Monoclinic Co2Ni4Cu3Pt from first principles

Co2Ni4Cu3Pt was derived from RuNi2Cu2 (Imm2; itself made from Ni by substitution) by replacing Ru by Co, then replacing 25% of the Cu by Pt in an ordered pattern.

How was it computed?
Structure relaxed by r2SCAN in the program VASP. Relaxed separately: PBEsol (VASP) and the machine-learned potential PET-OMat-S.

Computing times, on virtual CPUs of a shared Intel Xeon server
Method | k-points | One run
r2SCAN (VASP) | 8×8×8 | 14 min on 16 CPUs
PBEsol (VASP) | 8×8×8 | 3.3 min on 16 CPUs
PET-OMat-S | n/a | under 1 s on 1 CPU
One run is the wall time to compute the 10-atom cell from scratch, at fixed geometry with those k-points, plus any analysis of its bands, orbitals and charges, which differs between methods.

r2SCAN tends to overstate a metal's moments. The spins were started parallel, and another order may lie lower.

Where are the atoms?
The crystal is monoclinic (C2). Its primitive cell in POSCAR format:
Co2Ni4Cu3Pt
1.0
2.5157 3.5982 0
2.5165 -3.5988 0
-1.2579 -1.7991 -6.3107
Ni Pt Cu Co
4 1 3 2
Direct
0.9955 0 0.9911
0.4966 0.5 0.9932
0.3028 0.5 0.6057
0.7986 0 0.5972
0.1017 0.5 0.2034
0.5977 0 0.1954
0.3998 0 0.7996
0.8981 0.5 0.7963
0.2046 0 0.4092
0.7045 0.5 0.409

What does the calculation predict?
Property | Method and value
Formation energy (eV/atom) | r2SCAN gives 0.016, PBEsol gives 0.020, PET-OMat-S gives 0.014
Spin moment per atom (μB) | r2SCAN gives 0.62, PBEsol gives 0.52
Volume per atom (Å³) | r2SCAN gives 11.43, PBEsol gives 11.18, PET-OMat-S gives 11.62
Bulk modulus (GPa) | PET-OMat-S gives 185

It has no band gap in r2SCAN, and the states at the Fermi level are mainly Ni d and Co d.

What is known of its stability?
At 0 K, PET-OMat-S finds no imaginary vibration in a supercell of 80 atoms. Its r2SCAN energy of mixing from CoNi2Cu2 and CoNi2Pt2 in the Imm2 structure is −7 meV/atom.